Orthorhombic Bi5As4S from first principles

Bi5As4S was modelled from Sc5As4Te (Immm) by replacing Sc by Bi, then replacing Te by S.

Structure relaxed by r2SCAN in the program VASP. Relaxed separately: PBEsol (VASP) and the machine-learned potential PET-OMat-S.

Computing times, on virtual CPUs of a shared Intel Xeon server
Method | k-points | One run
r2SCAN (VASP) | 7×7×7 | 4.1 min on 4 CPUs
PBEsol (VASP) | 7×7×7 | 4.2 min on 2 CPUs
r2SCAN-L (VASP) | 7×7×7 | 4.7 min on 2 CPUs
PET-OMat-S | n/a | under 1 s on 1 CPU
One run is the wall time to compute the 10-atom cell from scratch, at fixed geometry with those k-points, plus any analysis of its bands, orbitals and charges, which differs between methods.

A machine-learned potential finds that this structure, once disturbed, distorts and gains at least 17 meV per atom. The formation energy's elemental references include the S8 molecule. The density of states is a broadened average over interpolated bands, and can be 20% or more from the value at the Fermi level itself.

Method | Formation energy (eV/atom) | Volume per atom (Å³) | Density of states at E_F (states/eV per atom)
r2SCAN | −0.015 | 26.72 | 0.47
PBEsol | −0.040 | 26.03 | 0.45
PET-OMat-S | −0.007 | 27.18 | n/a

It has no band gap in r2SCAN, and the states at the Fermi level are mainly Bi p.

At 0 K, PET-OMat-S finds it unstable, with imaginary vibration at the zone centre (down to 101i cm⁻¹).

The crystal is orthorhombic, Immm (No. 71), with a = 4.290 Å, b = 6.000 Å, c = 20.766 Å. Its sites are Bi 2a (0, 0, 0), 4i (0, 0, 0.1974), 4i (0, 0, 0.3971); As 4j (1/2, 0, 0.0996), 4j (0, 1/2, 0.1980); S 2d (0, 1/2, 0).